Relaxed structures: LiCNS

Films of LiCNS with (010) faces were cut to different thicknesses. Each has the bulk's composition, and bare surfaces. The in-plane lattice was held at the bulk's, and all atoms relaxed.

LiCNS (Pnma), relaxed in HSE06:
{"group": "Pnma", "cell": {"a": 12.566, "b": 3.709, "c": 5.299}, "sites": [["C", "4c", 0.1107, 0.75, 0.6189], ["Li", "4c", 0.0926, 0.25, 0.0566], ["N", "4c", 0.0593, 0.75, 0.8039], ["S", "4c", 0.1835, 0.75, 0.3659]]}

LiCNS (Pnma), relaxed in r2SCAN+D3(BJ)-ATM:
{"group": "Pnma", "cell": {"a": 12.291, "b": 3.635, "c": 5.256}, "sites": [["C", "4c", 0.1104, 0.75, 0.6085], ["Li", "4c", 0.0941, 0.25, 0.0436], ["N", "4c", 0.0576, 0.75, 0.7961], ["S", "4c", 0.1857, 0.75, 0.3559]]}

The (010) surface of LiCNS (Pnma), 3.6 Å film, relaxed in HSE06:
16
Lattice="5.3011 0 0 0 12.5698 0 0 0 14.816" pbc="T T F"
S 2.216 2.539 6.146
S 0.434 8.824 6.146
C 3.338 1.399 6.452
C 4.613 7.684 6.452
N 4.13 0.569 6.685
N 3.821 6.854 6.685
Li 3.21 5.02 7.267
Li 4.742 11.305 7.267
Li 0.559 1.265 7.549
Li 2.091 7.55 7.549
N 1.48 5.716 8.131
N 1.171 12.001 8.131
C 0.688 4.886 8.364
C 1.963 11.171 8.364
S 4.867 3.746 8.67
S 3.085 10.031 8.67

The (010) surface of LiCNS (Pnma), 3.6 Å film, relaxed in PBEsol:
16
Lattice="5.2167 0 0 0 12.3156 0 0 0 14.816" pbc="T T F"
S 2.145 2.552 6.146
S 0.463 8.709 6.146
C 3.257 1.4 6.447
C 4.568 7.558 6.447
N 4.049 0.549 6.675
N 3.777 6.707 6.675
Li 3.129 4.888 7.221
Li 4.696 11.046 7.221
Li 0.521 1.27 7.595
Li 2.088 7.428 7.595
N 1.44 5.609 8.141
N 1.168 11.767 8.141
C 0.648 4.757 8.369
C 1.96 10.915 8.369
S 4.754 3.606 8.67
S 3.072 9.764 8.67

The (010) surface of LiCNS (Pnma), 3.6 Å film, relaxed in r2SCAN:
16
Lattice="5.2917 0 0 0 12.4385 0 0 0 14.816" pbc="T T F"
S 2.198 2.537 6.145
S 0.448 8.756 6.145
C 3.315 1.397 6.456
C 4.623 7.617 6.456
N 4.11 0.561 6.691
N 3.828 6.781 6.691
Li 3.18 4.947 7.234
Li 4.758 11.167 7.234
Li 0.534 1.272 7.582
Li 2.112 7.491 7.582
N 1.464 5.658 8.125
N 1.182 11.877 8.125
C 0.669 4.822 8.36
C 1.977 11.041 8.36
S 4.844 3.682 8.671
S 3.093 9.902 8.671

The (010) surface of LiCNS (Pnma), 3.6 Å film, relaxed in r2SCAN+D3(BJ)-ATM:
16
Lattice="5.2561 0 0 0 12.2902 0 0 0 14.816" pbc="T T F"
S 2.168 2.524 6.131
S 0.46 8.67 6.131
C 3.284 1.383 6.44
C 4.6 7.528 6.44
N 4.077 0.547 6.674
N 3.807 6.692 6.674
Li 3.145 4.868 7.217
Li 4.739 11.013 7.217
Li 0.517 1.278 7.599
Li 2.111 7.423 7.599
N 1.449 5.598 8.142
N 1.179 11.744 8.142
C 0.656 4.762 8.376
C 1.972 10.907 8.376
S 4.796 3.621 8.685
S 3.088 9.766 8.685

The (010) surface of LiCNS (Pnma), 5.4 Å film, relaxed in HSE06:
24
Lattice="5.3011 0 0 0 12.5698 0 0 0 16.6319" pbc="T T F"
S 2.927 2.954 5.312
S 5.025 9.239 5.312
C 3.512 1.635 6.046
C 4.44 7.92 6.046
N 3.918 0.656 6.559
N 4.034 6.941 6.559
Li 3.653 4.974 6.676
Li 4.299 11.259 6.676
Li 4.905 0.81 8.316
S 5.187 3.689 8.316
C 1.241 4.579 8.316
N 2.218 5.227 8.316
Li 3.046 7.095 8.316
S 2.765 9.974 8.316
C 1.409 10.864 8.316
N 0.433 11.512 8.316
Li 3.653 4.974 9.956
Li 4.299 11.259 9.956
N 3.918 0.656 10.073
N 4.034 6.941 10.073
C 3.512 1.635 10.586
C 4.44 7.92 10.586
S 2.927 2.954 11.32
S 5.025 9.239 11.32

The (010) surface of LiCNS (Pnma), 5.4 Å film, relaxed in PBEsol:
24
Lattice="5.2167 0 0 0 12.3156 0 0 0 16.6319" pbc="T T F"
S 2.712 2.902 5.36
S 5.113 9.059 5.36
C 3.373 1.611 6.078
C 4.452 7.769 6.078
N 3.84 0.641 6.587
N 3.985 6.798 6.587
Li 3.516 4.875 6.696
Li 4.309 11.033 6.696
Li 4.868 0.83 8.316
S 5.01 3.557 8.316
C 1.137 4.463 8.316
N 2.114 5.134 8.316
Li 2.957 6.988 8.316
S 2.815 9.714 8.316
C 1.472 10.621 8.316
N 0.494 11.292 8.316
Li 3.516 4.875 9.936
Li 4.309 11.033 9.936
N 3.84 0.641 10.045
N 3.985 6.798 10.045
C 3.373 1.611 10.554
C 4.452 7.769 10.554
S 2.712 2.902 11.272
S 5.113 9.059 11.272

The (010) surface of LiCNS (Pnma), 5.4 Å film, relaxed in r2SCAN:
24
Lattice="5.2917 0 0 0 12.4385 0 0 0 16.6319" pbc="T T F"
S 2.684 2.87 5.442
S 5.254 9.089 5.442
C 3.41 1.594 6.117
C 4.528 7.813 6.117
N 3.921 0.64 6.595
N 4.017 6.859 6.595
Li 3.514 4.93 6.703
Li 4.423 11.149 6.703
Li 4.983 0.871 8.316
S 5.073 3.645 8.316
C 1.114 4.564 8.316
N 2.084 5.232 8.316
Li 2.955 7.091 8.316
S 2.864 9.864 8.316
C 1.532 10.783 8.316
N 0.562 11.451 8.316
Li 3.514 4.93 9.929
Li 4.423 11.149 9.929
N 3.921 0.64 10.037
N 4.017 6.859 10.037
C 3.41 1.594 10.515
C 4.528 7.813 10.515
S 2.684 2.87 11.19
S 5.254 9.089 11.19

The (010) surface of LiCNS (Pnma), 7.3 Å film, relaxed in HSE06:
32
Lattice="5.3011 0 0 0 12.5698 0 0 0 18.4479" pbc="T T F"
S 2.212 2.654 5.895
S 0.439 8.939 5.895
C 3.399 1.601 6.258
C 4.552 7.886 6.258
N 4.238 0.828 6.527
N 3.714 7.113 6.527
Li 3.083 5.24 6.915
Li 4.869 11.525 6.915
Li 0.674 1.424 7.524
Li 1.976 7.708 7.524
N 1.385 5.788 7.866
N 1.266 12.073 7.866
C 0.523 5.042 8.123
C 2.127 11.327 8.123
S 4.617 3.995 8.45
S 3.334 10.28 8.45
S 1.967 2.29 9.998
S 0.684 8.575 9.998
C 3.174 1.243 10.325
C 4.778 7.528 10.325
N 4.035 0.497 10.582
N 3.916 6.782 10.582
Li 3.325 4.861 10.924
Li 4.627 11.146 10.924
Li 0.432 1.045 11.533
Li 2.219 7.33 11.533
N 1.587 5.457 11.921
N 1.063 11.741 11.921
C 0.749 4.684 12.19
C 1.902 10.969 12.19
S 4.862 3.631 12.553
S 3.09 9.916 12.553

The (010) surface of LiCNS (Pnma), 7.3 Å film, relaxed in PBEsol:
32
Lattice="5.2167 0 0 0 12.3156 0 0 0 18.4479" pbc="T T F"
S 2.098 2.659 6.004
S 0.51 8.816 6.004
C 3.278 1.591 6.349
C 4.547 7.748 6.349
N 4.121 0.798 6.606
N 3.704 6.956 6.606
Li 3.015 5.108 6.944
Li 4.81 11.266 6.944
Li 0.579 1.426 7.696
Li 2.029 7.584 7.696
N 1.383 5.679 7.999
N 1.225 11.837 7.999
C 0.512 4.913 8.221
C 2.097 11.07 8.221
S 4.521 3.85 8.5
S 3.304 10.008 8.5
S 1.912 2.308 9.948
S 0.696 8.465 9.948
C 3.12 1.245 10.226
C 4.705 7.403 10.226
N 3.992 0.478 10.449
N 3.833 6.636 10.449
Li 3.187 4.731 10.752
Li 4.638 10.889 10.752
Li 0.407 1.05 11.504
Li 2.202 7.208 11.504
N 1.512 5.36 11.842
N 1.096 11.518 11.842
C 0.669 4.567 12.099
C 1.939 10.725 12.099
S 4.706 3.499 12.444
S 3.119 9.657 12.444

The (010) surface of LiCNS (Pnma), 7.3 Å film, relaxed in r2SCAN:
32
Lattice="5.2917 0 0 0 12.4385 0 0 0 18.4479" pbc="T T F"
S 2.149 2.635 5.986
S 0.497 8.854 5.986
C 3.332 1.583 6.351
C 4.605 7.802 6.351
N 4.177 0.809 6.623
N 3.76 7.028 6.623
Li 3.073 5.167 6.946
Li 4.865 11.386 6.946
Li 0.594 1.428 7.678
Li 2.051 7.648 7.678
N 1.419 5.723 7.985
N 1.227 11.942 7.985
C 0.543 4.972 8.204
C 2.103 11.191 8.204
S 4.621 3.92 8.477
S 3.316 10.14 8.477
S 1.975 2.299 9.971
S 0.67 8.518 9.971
C 3.189 1.248 10.244
C 4.749 7.467 10.244
N 4.065 0.496 10.463
N 3.873 6.716 10.463
Li 3.24 4.791 10.77
Li 4.697 11.01 10.77
Li 0.427 1.052 11.502
Li 2.219 7.271 11.502
N 1.531 5.411 11.825
N 1.114 11.63 11.825
C 0.687 4.636 12.096
C 1.959 10.856 12.096
S 4.795 3.585 12.462
S 3.143 9.804 12.462

The (010) surface of LiCNS (Pnma), 7.3 Å film, relaxed in r2SCAN+D3(BJ)-ATM:
32
Lattice="5.2561 0 0 0 12.2902 0 0 0 18.4479" pbc="T T F"
S 2.096 2.61 6.018
S 0.532 8.756 6.018
C 3.281 1.556 6.372
C 4.603 7.702 6.372
N 4.125 0.78 6.637
N 3.759 6.926 6.637
Li 3.04 5.08 6.944
Li 4.844 11.225 6.944
Li 0.546 1.421 7.74
Li 2.082 7.566 7.74
N 1.424 5.653 8.037
N 1.204 11.798 8.037
C 0.543 4.904 8.237
C 2.085 11.049 8.237
S 4.578 3.855 8.485
S 3.306 10 8.485
S 1.95 2.29 9.963
S 0.678 8.435 9.963
C 3.171 1.242 10.211
C 4.713 7.387 10.211
N 4.052 0.492 10.411
N 3.832 6.637 10.411
Li 3.174 4.724 10.708
Li 4.71 10.869 10.708
Li 0.412 1.065 11.504
Li 2.216 7.21 11.504
N 1.497 5.365 11.811
N 1.131 11.51 11.811
C 0.653 4.589 12.076
C 1.975 10.734 12.076
S 4.724 3.535 12.43
S 3.16 9.68 12.43

The (010) surface of LiCNS (Pnma), 9.1 Å film, relaxed in HSE06:
40
Lattice="5.3011 0 0 0 12.5698 0 0 0 20.2639" pbc="T T F"
S 2.112 2.42 6.125
S 0.539 8.705 6.125
C 3.359 1.414 6.41
C 4.593 7.699 6.41
N 4.24 0.673 6.631
N 3.712 6.958 6.631
Li 3.02 5.125 6.869
Li 4.932 11.41 6.869
Li 0.481 1.296 8.01
Li 2.169 7.581 8.01
S 4.621 3.879 8.253
C 0.604 4.868 8.268
N 1.554 5.558 8.284
S 3.331 10.164 8.253
C 2.047 11.153 8.268
N 1.097 11.843 8.284
N 4.153 0.623 10.132
C 3.211 1.312 10.132
S 1.883 2.266 10.132
Li 2.796 5.218 10.132
N 3.799 6.908 10.132
C 4.741 7.597 10.132
S 0.768 8.551 10.132
Li 5.155 11.503 10.132
S 4.621 3.879 12.011
C 0.604 4.868 11.996
N 1.554 5.558 11.979
S 3.331 10.164 12.011
C 2.047 11.153 11.996
N 1.097 11.843 11.979
Li 0.481 1.296 12.254
Li 2.169 7.581 12.254
Li 3.02 5.125 13.394
Li 4.932 11.41 13.394
N 4.24 0.673 13.633
N 3.712 6.958 13.633
C 3.359 1.414 13.853
C 4.593 7.699 13.853
S 2.112 2.42 14.139
S 0.539 8.705 14.139

The (010) surface of LiCNS (Pnma), 9.1 Å film, relaxed in PBEsol:
40
Lattice="5.2167 0 0 0 12.3156 0 0 0 20.2639" pbc="T T F"
S 1.988 2.425 6.241
S 0.62 8.583 6.241
C 3.222 1.399 6.503
C 4.603 7.557 6.503
N 4.101 0.63 6.711
N 3.724 6.788 6.711
Li 2.917 4.992 6.866
Li 4.908 11.15 6.866
Li 0.293 1.211 8.211
Li 2.315 7.369 8.211
S 4.479 3.778 8.326
C 0.552 4.761 8.332
N 1.516 5.455 8.341
S 3.346 9.936 8.326
C 2.057 10.919 8.332
N 1.093 11.613 8.341
N 4.174 0.684 10.132
C 3.195 1.353 10.132
S 1.863 2.287 10.132
Li 2.77 5.043 10.132
N 3.651 6.842 10.132
C 4.63 7.51 10.132
S 0.745 8.445 10.132
Li 5.055 11.201 10.132
S 4.479 3.778 11.938
C 0.552 4.761 11.932
N 1.516 5.455 11.923
S 3.346 9.936 11.938
C 2.057 10.919 11.932
N 1.093 11.613 11.923
Li 0.293 1.211 12.052
Li 2.315 7.369 12.052
Li 2.917 4.992 13.398
Li 4.908 11.15 13.398
N 4.101 0.63 13.553
N 3.724 6.788 13.553
C 3.222 1.399 13.76
C 4.603 7.557 13.76
S 1.988 2.425 14.023
S 0.62 8.583 14.023

The (010) surface of LiCNS (Pnma), 9.1 Å film, relaxed in r2SCAN:
40
Lattice="5.2917 0 0 0 12.4385 0 0 0 20.2639" pbc="T T F"
S 2.054 2.413 6.191
S 0.591 8.632 6.191
C 3.29 1.403 6.485
C 4.648 7.622 6.485
N 4.17 0.652 6.715
N 3.768 6.871 6.715
Li 2.981 5.057 6.859
Li 4.957 11.276 6.859
Li 0.319 1.229 8.19
Li 2.327 7.449 8.19
S 4.591 3.844 8.293
C 0.59 4.82 8.313
N 1.554 5.5 8.333
S 3.347 10.064 8.293
C 2.056 11.039 8.313
N 1.092 11.719 8.333
N 4.237 0.691 10.132
C 3.261 1.349 10.132
S 1.929 2.279 10.132
Li 2.824 5.103 10.132
N 3.7 6.911 10.132
C 4.677 7.569 10.132
S 0.717 8.498 10.132
Li 5.114 11.323 10.132
N 1.554 5.5 11.931
N 1.092 11.719 11.931
S 4.591 3.844 11.971
C 0.59 4.82 11.951
S 3.347 10.064 11.971
C 2.056 11.039 11.951
Li 0.319 1.229 12.074
Li 2.327 7.449 12.074
Li 2.981 5.057 13.405
Li 4.957 11.276 13.405
N 4.17 0.652 13.549
N 3.768 6.871 13.549
C 3.29 1.403 13.778
C 4.648 7.622 13.778
S 2.054 2.413 14.073
S 0.591 8.632 14.073

The (010) surface of LiCNS (Pnma), 9.1 Å film, relaxed in r2SCAN+D3(BJ)-ATM:
40
Lattice="5.2561 0 0 0 12.2902 0 0 0 20.2639" pbc="T T F"
S 2.004 2.392 6.216
S 0.624 8.538 6.216
C 3.244 1.385 6.499
C 4.64 7.53 6.499
N 4.127 0.636 6.721
N 3.757 6.781 6.721
Li 2.937 4.983 6.862
Li 4.947 11.128 6.862
Li 0.302 1.227 8.208
Li 2.326 7.372 8.208
S 4.53 3.79 8.314
C 0.562 4.769 8.329
N 1.524 5.45 8.343
S 3.354 9.936 8.314
C 2.066 10.914 8.329
N 1.104 11.595 8.343
N 4.191 0.671 10.132
C 3.218 1.332 10.132
S 1.891 2.267 10.132
Li 2.807 5.017 10.132
N 3.693 6.816 10.132
C 4.667 7.477 10.132
S 0.738 8.412 10.132
Li 5.077 11.162 10.132
C 0.562 4.769 11.935
N 1.524 5.45 11.92
C 2.066 10.914 11.935
N 1.104 11.595 11.92
S 4.53 3.79 11.95
S 3.354 9.936 11.95
Li 0.302 1.227 12.056
Li 2.326 7.372 12.056
Li 2.937 4.983 13.402
Li 4.947 11.128 13.402
N 4.127 0.636 13.542
N 3.757 6.781 13.542
C 3.244 1.385 13.765
C 4.64 7.53 13.765
S 2.004 2.392 14.047
S 0.624 8.538 14.047
